Relaxed structures: Ni

One point defect at a time was put into pure Ni: Ni vacancy; N interstitial; O interstitial. The perfect cell has 27 atoms. Its lattice was held, and the atoms relaxed.

A neutral Ni vacancy in Ni (Fm-3m), 27-atom cell, spin-polarized, relaxed in PBE (Quantum ESPRESSO):
{"group": "Fm-3m", "cell": {"a": 10.553}, "sites": [["Ni", "24e", 0, 0, 0.3323], ["Ni", "32f", 0.1667, 0.1667, 0.3333], ["Ni", "48h", 0, 0.1648, 0.1648]]}

A neutral N interstitial in Ni (Fm-3m), 27-atom cell, spin-polarized, relaxed in PBE (Quantum ESPRESSO):
{"group": "Fm-3m", "cell": {"a": 10.553}, "sites": [["N", "4b", 0, 0, 0.5], ["Ni", "4a", 0, 0, 0], ["Ni", "24e", 0, 0, 0.3264], ["Ni", "32f", 0.1686, 0.1686, 0.3314], ["Ni", "48h", 0, 0.1668, 0.1668]]}

A neutral O interstitial in Ni (Fm-3m), 27-atom cell, spin-polarized, relaxed in PBE (Quantum ESPRESSO):
{"group": "Fm-3m", "cell": {"a": 10.553}, "sites": [["Ni", "4a", 0, 0, 0], ["Ni", "24e", 0, 0, 0.3208], ["Ni", "32f", 0.1681, 0.1681, 0.3319], ["Ni", "48h", 0, 0.1667, 0.1667], ["O", "4b", 0, 0, 0.5]]}
